Relaxed structures: InB3N4

In InB3N4, every N atom was replaced by P, As or Sb. Each began in the structure of InB3N4, and the atoms and the lattice relaxed within its symmetry.

InB3As4 (P-4m2), relaxed in r2SCAN:
{"group": "P-4m2", "cell": {"a": 3.55, "c": 10.638}, "sites": [["As", "2g", 0, 0.5, 0.3275], ["As", "2g", 0, 0.5, 0.89], ["B", "1b", 0.5, 0.5, 0], ["B", "2e", 0, 0, 0.2206], ["In", "1c", 0.5, 0.5, 0.5]]}

InB3Sb4 (P-4m2), relaxed in PBEsol:
{"group": "P-4m2", "cell": {"a": 3.792, "c": 11.821}, "sites": [["B", "1b", 0.5, 0.5, 0], ["B", "2e", 0, 0, 0.2181], ["In", "1c", 0.5, 0.5, 0.5], ["Sb", "2g", 0, 0.5, 0.3243], ["Sb", "2g", 0, 0.5, 0.8909]]}
